Ho4Co7Si2 (Pbam)

The starting structure is that of Sc4Pt7Si2 (Pbam), with Sc replaced by Ho, and Pt replaced by Co.

Method
VASP relaxed the atoms and the lattice in PBE, with PBE PAW potentials (Si, Co, Ho_3), a 520 eV cutoff, Gaussian smearing of 0.1 eV and 4×2×7 k-points along the computed cell's own vectors. The spins are collinear and spin–orbit coupling is left out, so no moment has an orbital part. An atom's moment is the part within a sphere round it, so the atoms' moments needn't add up to the cell's. In a test, such moments on V to Ni lay typically 0.2 to 0.4 μB from measured ordered moments. In a test, a search of spin orders like the one below ended with antiparallel spins for three in four known antiferromagnets, and with parallel ones for seven in eight ferromagnets.

Computing times, on virtual CPUs of a shared Intel Xeon server
Method | k-points | Work | Runs | Total CPU time
PBE (VASP) | 4×2×7 | 1 cell of 26 atoms, relaxed | 29 | 54 h
A total includes any relaxation, mostly from another method's geometry, and further runs for band edges, spin states, other properties or references, whose cells and meshes can differ.

The atoms moved far, or the cell changed much in shape, as it relaxed. So its bonds may not be those of the starting structure. The 4f electrons of Ho are frozen in the core, as in Ho³⁺, so no computed moment includes theirs. By Hund's rules the free ion has 10 μB, from spin and orbit together, and a crystal's field can lower that. The PBE formation energy is against the pure elements, each relaxed by the same method, and has no fitted corrections. In a test on known compounds, such values lay typically 0.05 eV per atom from measured enthalpies, and over 0.18 in one case of ten. It doesn't show whether the crystal is stable against other compounds.

Results
Net spin moment of the 26-atom cell, without the 4f electrons of Ho: PBE gives 0.00 μB
Formation energy: PBE gives −0.333 eV/atom
Volume: PBE gives 15.77 Å³ per atom

In PBE the state given has antiparallel spins that cancel, and no gap or one of under 0.1 eV. Its spins started with sizes of 2.5 μB on Co. The crystal was first relaxed from a start with parallel spins, and two other patterns of signs were then tried at that geometry. The lower lay 2 meV per atom of Co below the first state, so it was relaxed in its turn and is the one given. The first had parallel spins, with a net moment of 8.23 μB for this cell. So small a difference leaves the true order open. The relaxation kept the symmetry of the atoms and their starting spins. Any distortions of under 0.02 Å were then averaged out.

Structure
The crystal is orthorhombic (Pbam). Its 26-atom cell in fractional coordinates:
a, b, c = 6.582, 16.147, 3.858 Å; α, β, γ = 90°, 90°, 90°
Si 0.0171 0.3472 0.5
Si 0.9829 0.6528 0.5
Si 0.5171 0.1528 0.5
Si 0.4829 0.8472 0.5
Co 0.8981 0.4152 0
Co 0.1019 0.5848 0
Co 0.3981 0.0848 0
Co 0.6019 0.9152 0
Co 0.6708 0.4149 0.5
Co 0.3292 0.5851 0.5
Co 0.1708 0.0851 0.5
Co 0.8292 0.9149 0.5
Co 0.5 0 0.5
Co 0 0.5 0.5
Co 0.3955 0.317 0.5
Co 0.6045 0.683 0.5
Co 0.8955 0.183 0.5
Co 0.1045 0.817 0.5
Ho 0.3072 0.4361 0
Ho 0.6928 0.5639 0
Ho 0.8072 0.0639 0
Ho 0.1928 0.9361 0
Ho 0.685 0.2753 0
Ho 0.315 0.7247 0
Ho 0.185 0.2247 0
Ho 0.815 0.7753 0

Spin moments in μB, without the 4f electrons of Ho, in the same order of atoms:
PBE: −0.02 −0.02 0.02 0.02 0.56 0.56 −0.56 −0.56 1.18 1.18 −1.18 −1.18 −0.82 0.82 0.49 0.49 −0.49 −0.49 −0.15 −0.15 0.15 0.15 −0.05 −0.05 0.05 0.05